Relaxed structures: NbW3S6Se2

In NbW3S6Se2, one W atom in 6 (next to 6 S) was replaced by V or Mo. All runs used one cell of 24 atoms, in which the atoms and the lattice relaxed.

V substituting for W (next to 6 S) in NbW3S6Se2 (Imm2), 1 in 6, relaxed in r2SCAN+D3(BJ):
24
Lattice="-3.2456 0 5.6113 -3.2456 0 -5.6113 -1.6228 -12.4015 2.8056" pbc="T T T"
W -3.246 0 -3.717
W -3.246 -6.2 -1.894
S -3.246 -1.547 -1.875
Se -4.868 -7.906 -0.962
S -4.868 -4.694 -0.956
Nb -4.922 0 -0.947
Nb -1.569 0 -0.947
S -4.868 -10.854 0.931
W -4.869 -6.201 0.912
W -1.623 -6.2 0.912
S -4.833 -1.498 1
S -1.658 -1.498 1
S -6.491 -7.707 1.849
S -3.246 -7.708 1.849
Se -6.491 -4.496 1.844
Se -3.246 -4.499 1.844
V -3.246 0 1.968
W -3.245 -6.201 3.718
S -3.246 -1.585 3.708
S -6.456 -10.904 3.806
S -3.281 -10.904 3.806
Se -4.869 -7.902 4.65
S -4.868 -4.694 4.655
S -4.868 -10.816 6.514

V substituting for W (next to 6 S) in NbW3S6Se2 (Imm2), 1 in 6, relaxed in rVV10:
24
Lattice="-3.2935 0 5.6925 -3.2935 0 -5.6925 -1.6467 -12.5043 2.8462" pbc="T T T"
W -3.294 0 -3.771
W -3.294 -6.251 -1.92
S -3.293 -1.572 -1.9
Se -4.94 -7.994 -0.975
S -4.94 -4.723 -0.968
Nb -4.985 0 -0.957
Nb -1.602 0 -0.957
S -4.94 -10.932 0.946
W -4.94 -6.253 0.926
W -1.647 -6.252 0.927
S -4.907 -1.521 1.012
S -1.68 -1.522 1.012
S -6.587 -7.781 1.878
S -3.293 -7.781 1.878
Se -6.587 -4.511 1.871
Se -3.294 -4.514 1.872
V -3.293 0 1.982
W -3.293 -6.253 3.773
S -3.293 -1.596 3.761
S -6.554 -10.983 3.858
S -3.327 -10.983 3.858
Se -4.941 -7.99 4.718
S -4.94 -4.723 4.724
S -4.94 -10.909 6.607

Mo substituting for W (next to 6 S) in NbW3S6Se2 (Imm2), 1 in 6, relaxed in r2SCAN+D3(BJ):
24
Lattice="-3.2474 0 5.6208 -3.2472 0 -5.6207 -1.6237 -12.4172 2.8104" pbc="T T T"
W -3.247 0 -3.715
W -3.247 -6.21 -1.883
S -3.247 -1.569 -1.892
Nb -4.87 0 -0.954
Nb -1.625 0 -0.954
Se -4.871 -7.911 -0.948
S -4.871 -4.702 -0.944
S -4.871 -10.848 0.919
W -4.871 -6.208 0.928
W -1.624 -6.208 0.928
S -4.879 -1.527 0.973
S -1.616 -1.527 0.973
S -6.495 -7.715 1.866
S -3.247 -7.715 1.866
Se -6.495 -4.507 1.863
Se -3.247 -4.506 1.863
Mo -3.247 0 1.902
W -3.247 -6.209 3.738
S -3.247 -1.565 3.735
S -6.502 -10.89 3.784
S -3.24 -10.89 3.784
Se -4.871 -7.911 4.673
S -4.871 -4.702 4.677
S -4.871 -10.852 6.545

Mo substituting for W (next to 6 S) in NbW3S6Se2 (Imm2), 1 in 6, relaxed in rVV10:
24
Lattice="-3.2939 0 5.7001 -3.2939 0 -5.7002 -1.6469 -12.5275 2.8501" pbc="T T T"
W -3.294 0 -3.775
W -3.294 -6.264 -1.908
S -3.294 -1.588 -1.919
Se -4.941 -8.003 -0.96
S -4.941 -4.735 -0.956
Nb -4.944 0 -0.967
Nb -1.643 0 -0.967
S -4.941 -10.94 0.931
W -4.941 -6.263 0.943
W -1.647 -6.263 0.943
S -4.946 -1.551 0.983
S -1.641 -1.551 0.983
S -6.588 -7.792 1.894
S -3.294 -7.792 1.895
Se -6.588 -4.525 1.89
Se -3.294 -4.524 1.89
Mo -3.294 0 1.929
S -6.593 -10.976 3.834
S -3.288 -10.976 3.834
W -3.294 -6.264 3.793
S -3.294 -1.59 3.787
Se -4.941 -8.003 4.74
S -4.941 -4.735 4.745
S -4.941 -10.938 6.637
